Relaxed structures: WMo2VS8

Biaxial strain was applied to WMo2VS8 in the (100) plane. Positive strain is tensile. Indices refer to the conventional cell of the ordered crystal (Pmm2). The atoms and the rest of the lattice relaxed, so that the only stress is the imposed one.

WMo2VS8 (Pmm2), -0.75% biaxial strain in the (100) plane, relaxed in PBE+D3(BJ) (GPAW):
{"group": "Pmm2", "cell": {"a": 3.156, "b": 11.773, "c": 5.421}, "sites": [["Mo", "1a", 0, 0, 0.8334], ["Mo", "1b", 0, 0.5, 0.1651], ["S", "2g", 0, 0.1333, 0.1679], ["S", "2g", 0, 0.3723, 0.8251], ["S", "2h", 0.5, 0.1333, 0.6684], ["S", "2h", 0.5, 0.3702, 0.3381], ["V", "1d", 0.5, 0.5, 0.6673], ["W", "1c", 0.5, 0, 0.3352]]}

WMo2VS8 (Pmm2), -1.5% biaxial strain in the (100) plane, relaxed in PBE+D3(BJ) (GPAW):
{"group": "Pmm2", "cell": {"a": 3.164, "b": 11.684, "c": 5.38}, "sites": [["Mo", "1a", 0, 0, 0.8339], ["Mo", "1b", 0, 0.5, 0.1649], ["S", "2g", 0, 0.1345, 0.1689], ["S", "2g", 0, 0.3713, 0.824], ["S", "2h", 0.5, 0.1344, 0.6696], ["S", "2h", 0.5, 0.3692, 0.3371], ["V", "1d", 0.5, 0.5, 0.6667], ["W", "1c", 0.5, 0, 0.3355]]}

WMo2VS8 (Pmm2), -2.25% biaxial strain in the (100) plane, relaxed in PBE+D3(BJ) (GPAW):
{"group": "Pmm2", "cell": {"a": 3.172, "b": 11.595, "c": 5.339}, "sites": [["Mo", "1a", 0, 0, 0.8342], ["Mo", "1b", 0, 0.5, 0.1649], ["S", "2g", 0, 0.1356, 0.1698], ["S", "2g", 0, 0.3704, 0.823], ["S", "2h", 0.5, 0.1355, 0.6707], ["S", "2h", 0.5, 0.3681, 0.3361], ["V", "1d", 0.5, 0.5, 0.6661], ["W", "1c", 0.5, 0, 0.3357]]}

WMo2VS8 (Pmm2), -2.25% biaxial strain in the (100) plane, other dimensions held, relaxed in PBE+D3(BJ) (GPAW):
{"group": "Pmm2", "cell": {"a": 3.15, "b": 11.595, "c": 5.339}, "sites": [["Mo", "1a", 0, 0, 0.8338], ["Mo", "1b", 0, 0.5, 0.1652], ["S", "2g", 0, 0.1359, 0.1689], ["S", "2g", 0, 0.3701, 0.8237], ["S", "2h", 0.5, 0.1358, 0.6699], ["S", "2h", 0.5, 0.3678, 0.337], ["V", "1d", 0.5, 0.5, 0.6664], ["W", "1c", 0.5, 0, 0.3354]]}
